Y4PTeSe2 (P2/m)

Y4PTeSe2 was built from La4PTeSe2 (P2/m) by replacing La by Y.

The geometry is from r2SCAN (VASP, 450 eV cutoff) under symmetry constraints. Values from PBEsol (Quantum ESPRESSO) and the machine-learned potential MACE-MPA-0 follow a separate relaxation.

Computing times, on virtual CPUs of a shared Intel Xeon server
Method | k-points | One run
r2SCAN (VASP) | 6×9×6 | not given
PBEsol (Quantum ESPRESSO) | 6×9×6 | 3.4 min on 8 CPUs
MACE-MPA-0 | n/a | under 1 s on 1 CPU
One run is the wall time to compute the 8-atom cell from scratch, at fixed geometry with those k-points, plus any analysis of its bands, orbitals and charges, which differs between methods.

The formation energy's elemental references include orthorhombic P. The density of states is a broadened average over interpolated bands, and can be 20% or more from the value at the Fermi level itself.

The crystal is monoclinic (P2/m). Its primitive cell in JSON:
{"lattice_angstrom": [[7.1064, 0.0, -0.0104], [0.0, 4.1075, 0.0], [-2.3848, 0.0, 6.883]], "species": ["P", "Se", "Se", "Te", "Y", "Y", "Y", "Y"], "fractional": [[0.0, 0.0, 0.0], [0.5, 0.5, 0.0], [0.5, 0.0, 0.5], [0.0, 0.5, 0.5], [0.2545, 0.0, 0.7819], [0.7455, 0.0, 0.2181], [0.2369, 0.5, 0.2215], [0.7631, 0.5, 0.7785]]}

Formation energy (eV/atom): r2SCAN gives −1.909, PBEsol gives −1.731, MACE-MPA-0 gives −1.673
Volume per atom (Å³): r2SCAN gives 25.10, PBEsol gives 24.11, MACE-MPA-0 gives 25.20
Bulk modulus (GPa): MACE-MPA-0 gives 70
Density of states within 0.4 eV of E_F (states/eV per atom): r2SCAN gives 0.37, PBEsol gives 0.38

It has no band gap in r2SCAN, and the states at the Fermi level are mainly Y d.

At 0 K, MACE-MPA-0 finds no imaginary vibration in a supercell of 16 atoms.